Crystal record: BaMg2AuCd (I4mm)

This crystal was modelled from BaMg2AuZn (I4mm) by replacing Zn by Cd.

Structure relaxed by r2SCAN in our DFT code. Relaxed separately: the hybrid HSE06 (our DFT code), PBEsol (VASP) and the hybrid HSEsol+SOC (our DFT code).

Computing times, on virtual CPUs of a shared AMD EPYC server
Method | k-points | One run
r2SCAN (our DFT code) | 8×8×8 | 76 s on 1 CPU
r2SCAN (GPAW) | 8×8×8 | not given
PBEsol (VASP) | 8×8×8 | not given
SCAN (VASP) | 8×8×8 | not given
r2SCAN-L (VASP) | 8×8×8 | not given
HSE06 (our DFT code) | 8×8×8 | 71 s on 8 CPUs
HSEsol+SOC (our DFT code) | 8×8×8 | 6.9 min on 16 CPUs
One run is the wall time to compute the 5-atom cell from scratch, at fixed geometry with those k-points, plus any analysis of its bands, orbitals and charges, which differs between methods.

HSE06 tends to make a metal's bands too wide and its moments too large, so a GGA is often nearer to measurement. HSEsol+SOC tends to make a metal's bands too wide and its moments too large, so a GGA is often nearer to measurement. HSEsol is HSE06's screened hybrid on PBEsol in place of PBE. The density of states is a broadened average over interpolated bands, and can be 20% or more from the value at the Fermi level itself.

The crystal is tetragonal (I4mm). Its primitive cell in extended XYZ format, in Å:
5
Lattice="-4.6231 0 0 0 4.6231 0 2.3116 -2.3116 -6.3742" pbc="T T T"
Mg -2.312 0 -3.278
Mg 0 2.312 -3.278
Cd -2.312 2.312 -1.414
Ba -2.312 2.312 -6.306
Au 0 0 -4.834

Property | Method and value
Formation energy (eV/atom) | r2SCAN gives −0.430, HSE06 gives −0.395, PBEsol gives −0.401
Volume per atom (Å³) | r2SCAN gives 27.25, HSE06 gives 27.78, PBEsol gives 26.34, HSEsol+SOC gives 26.61
Density of states within 0.4 eV of E_F (states/eV per atom) | r2SCAN gives 0.62, HSE06 gives 0.57, PBEsol gives 0.64, HSEsol+SOC gives 0.57

It has no band gap in r2SCAN. It has none in HSE06 or HSEsol+SOC either. Local-orbital PBEsol in the program CP2K has no result, as it failed a test of convergence.

At 0 K, the machine-learned potential SevenNet-0 finds no imaginary vibration in a supercell of 40 atoms.